Relaxed structures: In2PAs

In In2PAs, a fraction x of the In atoms was replaced by Al. Every composition used one cell of 8 atoms with 4 of these sites, and the atoms and the lattice relaxed.

In2PAs (Cm), relaxed in PBE (VASP):
{"group": "Cm", "cell": {"a": 7.432, "b": 4.296, "c": 7.443, "beta": 109.38}, "sites": [["As", "2a", 0.3756, 0.5, 0.6262], ["In", "2a", 0.0022, 0, 0.0072], ["In", "2a", 0.4976, 0, 0.4923], ["P", "2a", 0.3746, 0, 0.1243]]}

AlIn3P2As2 (Pm), relaxed in PBE (VASP):
{"group": "Pm", "cell": {"a": 7.283, "b": 4.205, "c": 7.307, "beta": 109.4}, "sites": [["Al", "1a", 0.9967, 0, 0.9915], ["As", "1a", 0.1185, 0, 0.3564], ["As", "1b", 0.6249, 0.5, 0.3743], ["In", "1a", 0.5011, 0, 0.5085], ["In", "1b", 0.0045, 0.5, 0.5089], ["In", "1b", 0.4978, 0.5, 0.9931], ["P", "1a", 0.6421, 0, 0.8812], ["P", "1b", 0.1144, 0.5, 0.8862]]}

AlInPAs (Pm), relaxed in PBE (VASP):
{"group": "Pm", "cell": {"a": 7.149, "b": 4.124, "c": 7.154, "beta": 109.56}, "sites": [["Al", "1a", 0.5032, 0, 0.5088], ["Al", "1a", 0.9968, 0, 0.9914], ["As", "1a", 0.1363, 0, 0.3623], ["As", "1b", 0.6138, 0.5, 0.3858], ["In", "1b", 0.0028, 0.5, 0.5067], ["In", "1b", 0.4974, 0.5, 0.9936], ["P", "1a", 0.6362, 0, 0.8649], ["P", "1b", 0.1135, 0.5, 0.8866]]}

Al2PAs (Cm), relaxed in PBE (VASP):
{"group": "Cm", "cell": {"a": 6.876, "b": 3.974, "c": 6.879, "beta": 109.42}, "sites": [["Al", "2a", 0.0026, 0, 0.0078], ["Al", "2a", 0.4973, 0, 0.492], ["As", "2a", 0.3753, 0.5, 0.6259], ["P", "2a", 0.3748, 0, 0.1242]]}
